Crystal record: CuSbSTe (P3m1)

The starting structure is that of MgTe (P6_3mc), with half of the Te replaced by S and Mg replaced by equal parts of Cu and Sb in one ordered arrangement.

How was it computed?
Structure relaxed by PBEsol in the program VASP. Also run on that structure: the hybrid B3LYP (PySCF). Relaxed separately: the machine-learned potential PET-MAD-S 1.6.

Computing times, on virtual CPUs of a shared server
Method | k-points | One run
PBEsol (VASP) | 8×8×5 | not given
rSCAN (GPAW) | 8×8×5 | 1.9 min on 4 CPUs
B3LYP (PySCF) | 4×4×3 | not given
PET-MAD-S 1.6 | n/a | under 1 s on 1 CPU
One run is the wall time to compute the 4-atom cell from scratch, at fixed geometry with those k-points, plus any analysis of its bands, orbitals and charges, which differs between methods.

A machine-learned potential finds that this structure, once disturbed, distorts and gains at least 65 meV per atom. The B3LYP k-mesh misses a band edge, which was reached by a step of 0.53 eV along the PBEsol bands. Spin-orbit coupling is left out of the properties listed below, though the crystal holds Te. The formation energy's elemental references include the S8 molecule. In PBEsol, the conduction edge lies off the points of symmetry and was only roughly located, which at times puts the electron mass 10% or more off.

Where are the atoms?
The crystal is trigonal (P3m1). Its primitive cell in POSCAR format:
CuSbSTe
1.0
4.4588 0 0
-2.2294 3.8615 0
0 0 6.2009
S Cu Sb Te
1 1 1 1
Direct
0.6667 0.3333 0.8699
0.6667 0.3333 0.504
0.3333 0.6667 0.9569
0.3333 0.6667 0.4092

What is known of its stability?
At 0 K, PBEsol finds no imaginary vibration at the zone centre, though PET-MAD-S 1.6 finds almost no stiffness against one strain.

What does the calculation predict?
Band gap (eV): PBEsol gives 0.33, B3LYP gives 1.20
Formation energy (eV/atom): PBEsol gives −0.017, PET-MAD-S 1.6 gives −0.018
Volume per atom (Å³): PBEsol gives 26.69, PET-MAD-S 1.6 gives 27.63
Harmonic-mean electron mass (m_e): PBEsol gives 0.144

In PBEsol the gap is indirect; the valence edge is mainly Te p, S p, Cu d and Sb s; the conduction edge is mainly Sb p, Te p and Cu d.